Relaxed structures: NaCrSe2

Hydrostatic pressure was applied to NaCrSe2. The atoms and the lattice relaxed at each pressure.

NaCrSe2 (P-3m1), spin-polarized, relaxed in WC (GPAW):
{"group": "P-3m1", "cell": {"a": 3.711, "c": 6.831}, "sites": [["Cr", "1b", 0, 0, 0.5], ["Na", "1a", 0, 0, 0], ["Se", "2d", "1/3", "2/3", 0.3024]]}

NaCrSe2 (P-3m1), spin-polarized, relaxed in optPBE-vdW (VASP):
{"group": "P-3m1", "cell": {"a": 3.778, "c": 6.869}, "sites": [["Cr", "1b", 0, 0, 0.5], ["Na", "1a", 0, 0, 0], ["Se", "2d", "1/3", "2/3", 0.2986]]}

NaCrSe2 (P-3m1), spin-polarized, relaxed in HSE06 (our DFT code):
{"group": "P-3m1", "cell": {"a": 3.744, "c": 6.869}, "sites": [["Cr", "1b", 0, 0, 0.5], ["Na", "1a", 0, 0, 0], ["Se", "2d", "1/3", "2/3", 0.3]]}

NaCrSe2 (P-3m1), spin-polarized, relaxed in LDA (CP2K):
{"group": "P-3m1", "cell": {"a": 3.677, "c": 6.71}, "sites": [["Cr", "1b", 0, 0, 0.5], ["Na", "1a", 0, 0, 0], ["Se", "2d", "1/3", "2/3", 0.3006]]}

NaCrSe2 (P-3m1), at 1.5 GPa, spin-polarized, relaxed in PBEsol (VASP):
{"group": "P-3m1", "cell": {"a": 3.679, "c": 6.735}, "sites": [["Cr", "1b", 0, 0, 0.5], ["Na", "1a", 0, 0, 0], ["Se", "2d", "1/3", "2/3", 0.3]]}

NaCrSe2 (P-3m1), at 1.5 GPa, spin-polarized, relaxed in WC (GPAW):
{"group": "P-3m1", "cell": {"a": 3.683, "c": 6.753}, "sites": [["Cr", "1b", 0, 0, 0.5], ["Na", "1a", 0, 0, 0], ["Se", "2d", "1/3", "2/3", 0.2999]]}

NaCrSe2 (P-3m1), at 1.5 GPa, spin-polarized, relaxed in optPBE-vdW (VASP):
{"group": "P-3m1", "cell": {"a": 3.748, "c": 6.786}, "sites": [["Cr", "1b", 0, 0, 0.5], ["Na", "1a", 0, 0, 0], ["Se", "2d", "1/3", "2/3", 0.2962]]}

NaCrSe2 (P-3m1), at 1.5 GPa, spin-polarized, relaxed in r2SCAN (our DFT code):
{"group": "P-3m1", "cell": {"a": 3.719, "c": 6.762}, "sites": [["Cr", "1b", 0, 0, 0.5], ["Na", "1a", 0, 0, 0], ["Se", "2d", "1/3", "2/3", 0.2962]]}

NaCrSe2 (P-3m1), at 1.5 GPa, spin-polarized, relaxed in HSE06 (our DFT code):
{"group": "P-3m1", "cell": {"a": 3.716, "c": 6.789}, "sites": [["Cr", "1b", 0, 0, 0.5], ["Na", "1a", 0, 0, 0], ["Se", "2d", "1/3", "2/3", 0.2977]]}

NaCrSe2 (P-3m1), at 3 GPa, spin-polarized, relaxed in PBEsol (VASP):
{"group": "P-3m1", "cell": {"a": 3.653, "c": 6.669}, "sites": [["Cr", "1b", 0, 0, 0.5], ["Na", "1a", 0, 0, 0], ["Se", "2d", "1/3", "2/3", 0.2978]]}

NaCrSe2 (P-3m1), at 3 GPa, spin-polarized, relaxed in WC (GPAW):
{"group": "P-3m1", "cell": {"a": 3.657, "c": 6.686}, "sites": [["Cr", "1b", 0, 0, 0.5], ["Na", "1a", 0, 0, 0], ["Se", "2d", "1/3", "2/3", 0.2977]]}

NaCrSe2 (P-3m1), at 3 GPa, spin-polarized, relaxed in optPBE-vdW (VASP):
{"group": "P-3m1", "cell": {"a": 3.719, "c": 6.716}, "sites": [["Cr", "1b", 0, 0, 0.5], ["Na", "1a", 0, 0, 0], ["Se", "2d", "1/3", "2/3", 0.2941]]}

NaCrSe2 (P-3m1), at 3 GPa, spin-polarized, relaxed in r2SCAN (our DFT code):
{"group": "P-3m1", "cell": {"a": 3.695, "c": 6.693}, "sites": [["Cr", "1b", 0, 0, 0.5], ["Na", "1a", 0, 0, 0], ["Se", "2d", "1/3", "2/3", 0.2942]]}

NaCrSe2 (P-3m1), at 3 GPa, spin-polarized, relaxed in HSE06 (our DFT code):
{"group": "P-3m1", "cell": {"a": 3.689, "c": 6.721}, "sites": [["Cr", "1b", 0, 0, 0.5], ["Na", "1a", 0, 0, 0], ["Se", "2d", "1/3", "2/3", 0.2956]]}

NaCrSe2 (P-3m1), at 4.5 GPa, spin-polarized, relaxed in PBEsol (VASP):
{"group": "P-3m1", "cell": {"a": 3.63, "c": 6.61}, "sites": [["Cr", "1b", 0, 0, 0.5], ["Na", "1a", 0, 0, 0], ["Se", "2d", "1/3", "2/3", 0.2958]]}

NaCrSe2 (P-3m1), at 4.5 GPa, spin-polarized, relaxed in WC (GPAW):
{"group": "P-3m1", "cell": {"a": 3.634, "c": 6.626}, "sites": [["Cr", "1b", 0, 0, 0.5], ["Na", "1a", 0, 0, 0], ["Se", "2d", "1/3", "2/3", 0.2957]]}

NaCrSe2 (P-3m1), at 4.5 GPa, spin-polarized, relaxed in optPBE-vdW (VASP):
{"group": "P-3m1", "cell": {"a": 3.695, "c": 6.654}, "sites": [["Cr", "1b", 0, 0, 0.5], ["Na", "1a", 0, 0, 0], ["Se", "2d", "1/3", "2/3", 0.2923]]}

NaCrSe2 (P-3m1), at 4.5 GPa, spin-polarized, relaxed in r2SCAN (our DFT code):
{"group": "P-3m1", "cell": {"a": 3.672, "c": 6.632}, "sites": [["Cr", "1b", 0, 0, 0.5], ["Na", "1a", 0, 0, 0], ["Se", "2d", "1/3", "2/3", 0.2924]]}

NaCrSe2 (P-3m1), at 4.5 GPa, spin-polarized, relaxed in HSE06 (our DFT code):
{"group": "P-3m1", "cell": {"a": 3.665, "c": 6.66}, "sites": [["Cr", "1b", 0, 0, 0.5], ["Na", "1a", 0, 0, 0], ["Se", "2d", "1/3", "2/3", 0.2937]]}

NaCrSe2 (P-3m1), at 4.5 GPa, spin-polarized, relaxed in LDA (CP2K):
{"group": "P-3m1", "cell": {"a": 3.604, "c": 6.517}, "sites": [["Cr", "1b", 0, 0, 0.5], ["Na", "1a", 0, 0, 0], ["Se", "2d", "1/3", "2/3", 0.294]]}
